Relaxed structures: TiSnO4

Films of TiSnO4 were cut with (010) or (100) faces. Each has the bulk's composition, and bare surfaces. Indices refer to the conventional cell of the ordered crystal (Cmmm). On the tetragonal axes of the simpler crystal in which Sn and Ti aren't told apart, (010) is of the type {110} and (100) is of the type {110}. The in-plane lattice was held at the bulk's, and all atoms relaxed.

The (010) surface of TiSnO4 (Cmmm), 10.1 Å film, relaxed in PBE (Quantum ESPRESSO):
18
Lattice="3.093 0 0 0 6.6931 0 0 0 22.223" pbc="T T F"
O 0 0 6.58
O 1.547 2.054 7.516
O 1.547 4.639 7.516
Ti 1.547 0 7.613
Sn 0 3.347 7.842
O 0 0 9.04
O 0 3.347 9.856
Sn 0 0 11.111
O 1.547 1.411 11.111
Ti 1.547 3.347 11.111
O 1.547 5.283 11.111
O 0 3.347 12.367
O 0 0 13.183
Sn 0 3.347 14.381
Ti 1.547 0 14.61
O 1.547 2.054 14.707
O 1.547 4.639 14.707
O 0 0 15.643

The (100) surface of TiSnO4 (Cmmm), 10.0 Å film, relaxed in PBE (Quantum ESPRESSO):
18
Lattice="3.093 0 0 0 6.7169 0 0 0 22.4116" pbc="T T F"
O 1.547 3.358 6.491
Sn 0 3.358 7.725
O 0 1.187 7.753
O 0 5.53 7.753
Ti 1.547 0 7.983
O 1.547 3.358 9.246
O 1.547 0 9.84
Sn 0 0 11.206
O 0 2.064 11.206
Ti 1.547 3.358 11.206
O 0 4.653 11.206
O 1.547 0 12.572
O 1.547 3.358 13.166
Ti 1.547 0 14.429
O 0 1.187 14.659
Sn 0 3.358 14.687
O 0 5.53 14.659
O 1.547 3.358 15.92
